Computed properties of In4Ga2Se5S (P3m1)

The starting structure is that of InSe (R3m), with 1/6 of the Se replaced by S and 1/3 of the In replaced by Ga in one ordered arrangement.

HSE06+D3: hybrid DFT (VASP), gave the structure
r2SCAN+D3(BJ): meta-GGA DFT (VASP), relaxed for itself
PET-MAD-S 1.6+D3(BJ): machine-learned potential, relaxed for itself

Computing times, on virtual CPUs of a shared Intel Xeon server
Method | k-points | One run
HSE06+D3 (VASP) | 4×4×1 | not given
r2SCAN+D3(BJ) (VASP) | 8×8×1 | not given
TASK (GPAW) | 8×8×1 | 2.8 min on 2 CPUs
B3PW91 (VASP) | 4×4×1 | not given
PET-MAD-S 1.6+D3(BJ) | n/a | under 1 s on 1 CPU
One run is the wall time to compute the 12-atom cell from scratch, at fixed geometry with those k-points, plus any analysis of its bands, orbitals and charges, which differs between methods. Semilocal runs correct the energies, forces and stresses of HSE06+D3 (VASP) for a coarse k-mesh, and a single run's time leaves them out.

The formation energy's elemental references include the S8 molecule. HSE06+D3 (VASP): In tests on layered crystals, this functional mostly had a layer's own lattice within 1%, but put the layers 2 to 3% too far apart. The HSE06+D3 k-mesh is coarse, which can put its gap about 0.05 eV off. A review of the runs doubts the harmonic-mean electron mass and harmonic-mean hole mass from HSE06+D3 (VASP), as the cell may not be fully relaxed.

The crystal is trigonal (P3m1). Its primitive cell in POSCAR format:
In4Ga2Se5S
1.0
3.3784 1.9505 0
-3.3784 1.9505 0
0 0 25.1897
S Ga Se In
1 2 5 4
Direct
0.6667 0.3333 0.9617
0 0 0.1109
0.6667 0.3333 0.3305
0 0 0.6177
0 0 0.8326
0.6667 0.3333 0.1543
0.3333 0.6667 0.287
0.3333 0.6667 0.4867
0 0 0.0066
0.6667 0.3333 0.4345
0.3333 0.6667 0.7804
0.3333 0.6667 0.6701

Property | HSE06+D3 | r2SCAN+D3(BJ) | PET-MAD-S 1.6+D3(BJ)
Band gap (eV) | 1.35 | 0.87 | n/a
Formation energy (eV/atom) | n/a | −0.661 | −0.671
Volume per atom (Å³) | 27.67 | 27.26 | 27.09
Bulk modulus (GPa) | n/a | n/a | 31
Harmonic-mean electron mass (m_e) | 0.154 | 0.138 | n/a
Harmonic-mean hole mass (m_e) | 0.33 | 0.26 | n/a

In HSE06+D3 the gap is direct. Rev-vdW-DF2 in the program VASP disagrees on the band gap, giving 0.22 eV. LDA in the program GPAW disagrees on the band gap, giving 0.35 eV. mBJ in the program VASP has no result, as it failed a test of convergence.

At 0 K, PET-MAD-S 1.6+D3(BJ) finds no imaginary vibration in a supercell of 48 atoms.